Relaxed structures: TiNbRu2

In TiNbRu2, every Nb atom was replaced by Mo, Ta or W. Each began in the structure of TiNbRu2, and the atoms and the lattice relaxed within its symmetry.

TiMoRu2 (P4/mmm), unstable to distortion according to a learned potential, relaxed in PBEsol (VASP):
{"group": "P4/mmm", "cell": {"a": 2.958, "c": 6.513}, "sites": [["Mo", "1b", 0, 0, 0.5], ["Ru", "2h", 0.5, 0.5, 0.2326], ["Ti", "1a", 0, 0, 0]]}

TiWRu2 (P4/mmm), relaxed in PBEsol (VASP):
{"group": "P4/mmm", "cell": {"a": 2.955, "c": 6.558}, "sites": [["Ru", "2h", 0.5, 0.5, 0.233], ["Ti", "1a", 0, 0, 0], ["W", "1b", 0, 0, 0.5]]}

TiMoRu2 (P4/mmm), held on the lattice of TiNbRu2, relaxed in PBEsol (VASP):
{"group": "P4/mmm", "cell": {"a": 3.056, "c": 6.31}, "sites": [["Mo", "1b", 0, 0, 0.5], ["Ru", "2h", 0.5, 0.5, 0.2344], ["Ti", "1a", 0, 0, 0]]}

TiMoRu2 (P4/mmm), held on the lattice of TiNbRu2, relaxed in PBE (SIESTA):
{"group": "P4/mmm", "cell": {"a": 3.096, "c": 6.405}, "sites": [["Mo", "1b", 0, 0, 0.5], ["Ru", "2h", 0.5, 0.5, 0.2348], ["Ti", "1a", 0, 0, 0]]}
